Relaxed structures: Ge2BiSbTe5

In Ge2BiSbTe5, every Te atom was replaced by S or Se. Each began in the structure of Ge2BiSbTe5, and the atoms and the lattice relaxed within its symmetry.

Ge2BiSbTe5 (R3m), relaxed in optB88-vdW (CP2K) (doubtful: the result may have an error that comes from the set-up or the analysis):
{"group": "R3m", "cell": {"a": 4.342, "c": 55.407}, "sites": [["Bi", "3a", 0, 0, 0.6915], ["Ge", "3a", 0, 0, 0.5073], ["Ge", "3a", 0, 0, 0.9091], ["Sb", "3a", 0, 0, 0.1008], ["Te", "3a", 0, 0, 0.1999], ["Te", "3a", 0, 0, 0.3982], ["Te", "3a", 0, 0, 0.6015], ["Te", "3a", 0, 0, 0.7995], ["Te", "3a", 0, 0, 0.9923]]}

Ge2BiSbS5 (R3m), relaxed in optB88-vdW (CP2K) (doubtful: the result may have an error that comes from the set-up or the analysis):
{"group": "R3m", "cell": {"a": 3.926, "c": 49.678}, "sites": [["Bi", "3a", 0, 0, 0.3102], ["Ge", "3a", 0, 0, 0.0876], ["Ge", "3a", 0, 0, 0.4915], ["S", "3a", 0, 0, 0.0077], ["S", "3a", 0, 0, 0.2027], ["S", "3a", 0, 0, 0.397], ["S", "3a", 0, 0, 0.6027], ["S", "3a", 0, 0, 0.8004], ["Sb", "3a", 0, 0, 0.9001]]}

Ge2BiSbSe5 (R3m), relaxed in optB88-vdW (CP2K) (doubtful: the result may have an error that comes from the set-up or the analysis):
{"group": "R3m", "cell": {"a": 4.079, "c": 51.953}, "sites": [["Bi", "3a", 0, 0, 0.3096], ["Ge", "3a", 0, 0, 0.0888], ["Ge", "3a", 0, 0, 0.492], ["Sb", "3a", 0, 0, 0.8999], ["Se", "3a", 0, 0, 0.0079], ["Se", "3a", 0, 0, 0.2019], ["Se", "3a", 0, 0, 0.3972], ["Se", "3a", 0, 0, 0.6025], ["Se", "3a", 0, 0, 0.8002]]}
